Relaxed structures: Ni3Fe

In Ni3Fe, every Ni atom was replaced by Co, Pd or Pt. Each began in the structure of Ni3Fe, and the atoms and the lattice relaxed within its symmetry.

Co3Fe (Pm-3m), spin-polarized, relaxed in LAK (VASP):
{"group": "Pm-3m", "cell": {"a": 3.612}, "sites": [["Co", "3c", 0, 0.5, 0.5], ["Fe", "1a", 0, 0, 0]]}

Pt3Fe (Pm-3m), spin-polarized, not the ground state, relaxed in LAK (VASP):
{"group": "Pm-3m", "cell": {"a": 3.944}, "sites": [["Fe", "1a", 0, 0, 0], ["Pt", "3c", 0, 0.5, 0.5]]}

Pt3Fe (Pm-3m), held on the lattice of Ni3Fe, spin-polarized, relaxed in LAK (VASP) (doubtful):
{"group": "Pm-3m", "cell": {"a": 3.58}, "sites": [["Fe", "1a", 0, 0, 0], ["Pt", "3c", 0, 0.5, 0.5]]}
